Tetragonal Ba2CoNiO5 from first principles

This crystal was built from Sr2CoNiO5 (P4/mmm; itself made from Sr2Co2O5 by substitution) by replacing Sr by Ba.

Method
Structure relaxed by PBE in the program VASP. Also run on that structure: TPSS (VASP). Relaxed separately: the machine-learned potential SevenNet-0.

Computing times, on virtual CPUs of a shared server
Method | k-points | One run
PBE (VASP) | 6×6×9 | 2.3 min on 4 CPUs
TPSS (VASP) | 6×6×9 | 11 min on 8 CPUs
SevenNet-0 | n/a | under 1 s on 1 CPU
One run is the wall time to compute the 9-atom cell from scratch, at fixed geometry with those k-points, plus any analysis of its bands, orbitals and charges, which differs between methods.

A machine-learned potential finds that this structure, once disturbed, distorts and gains at least 14 meV per atom. The density of states is a broadened average over interpolated bands, and can be 20% or more from the value at the Fermi level itself. PBE often misses the gap of magnetic compounds like this one. Bulk Ba2CoNiO5 was computed with parallel spins. At its relaxed geometry under PBE, one antiparallel start ends about 35 meV per magnetic atom higher, and no other order was tried.

Structure
The crystal is tetragonal (P4/mmm). Its primitive cell in POSCAR format:
Ba2CoNiO5
1.0
5.6316 0 0
0 5.6316 0
0 0 3.8751
O Co Ni Ba
5 1 1 2
Direct
0.7358 0.2642 0.5
0.2642 0.7358 0.5
0 0 0
0.7358 0.7358 0.5
0.2642 0.2642 0.5
0 0 0.5
0.5 0.5 0.5
0.5 0 0
0 0.5 0

Properties
Property | Method and value
Formation energy (eV/atom) | PBE gives −1.691
Spin moment per atom (μB) | PBE gives 0.49, TPSS gives 0.49
Volume per atom (Å³) | PBE gives 13.66, SevenNet-0 gives 14.22
Bulk modulus (GPa) | SevenNet-0 gives 101
Density of states within 0.4 eV of E_F (states/eV per atom) | PBE gives 0.75, TPSS gives 0.67

It has no band gap in PBE, and the states at the Fermi level are mainly Ni d, Co d and O p.

Stability
At 0 K, SevenNet-0 finds it unstable, with imaginary vibration in a supercell of 72 atoms (down to 92i cm⁻¹).